Computed properties of AlIn3B4Sb6As2 (Cm)

This crystal was derived from In2B2P3As (P3m1; itself made from BP by substitution) by replacing P by Sb, then replacing 25% of the In by Al in an ordered pattern.

VASP relaxed the cell in r2SCAN+rVV10, with PBE PAW potentials (B, Al, As, In_d, Sb), a 520 eV cutoff, Gaussian smearing of 0.1 eV. A copy was also relaxed with rev-vdW-DF2 (VASP).

Computing times, on virtual CPUs of a shared Intel Xeon server
Method | k-points | One run
r2SCAN+rVV10 (VASP) | 7×7×7 | 9 min on 16 CPUs
rev-vdW-DF2 (VASP) | 7×7×7 | 3.6 min on 16 CPUs
One run is the wall time to compute the 16-atom cell from scratch, at fixed geometry with those k-points, plus any analysis of its bands, orbitals and charges, which differs between methods.

The density of states is a broadened average over interpolated bands, and can be 20% or more from the value at the Fermi level itself.

data_AlIn3B4Sb6As2
_symmetry_space_group_name_H-M 'Cm'
_symmetry_Int_Tables_number 8
_cell_length_a 28.319
_cell_length_b 3.993
_cell_length_c 6.934
_cell_angle_alpha 90
_cell_angle_beta 104.17
_cell_angle_gamma 90
loop_
_atom_site_label
_atom_site_fract_x
_atom_site_fract_y
_atom_site_fract_z
B1 0.4997 0 0.8318
B2 0.0005 0 0.3358
B3 0.2454 0 0.5775
B4 0.7443 0 0.0792
Sb1 0.7733 0 0.44
Sb2 0.269 0 0.9361
Sb3 0.4157 0 0.7386
Sb4 0.9173 0 0.2612
Sb5 0.525 0 0.1917
Sb6 0.0259 0 0.693
As1 0.169 0 0.5008
As2 0.6682 0 0.0035
Al1 0.872 0 0.5383
In1 0.369 0 0.0335
In2 0.6275 0 0.295
In3 0.1283 0 0.7938

Property | r2SCAN+rVV10 | rev-vdW-DF2
Formation energy (eV/atom) | 0.245 | 0.331
Volume per atom (Å³) | 23.76 | 24.14
Density of states within 0.4 eV of E_F (states/eV per atom) | 0.12 | 0.16

It has no band gap in r2SCAN+rVV10.

In r2SCAN+rVV10 it is unstable against its elements.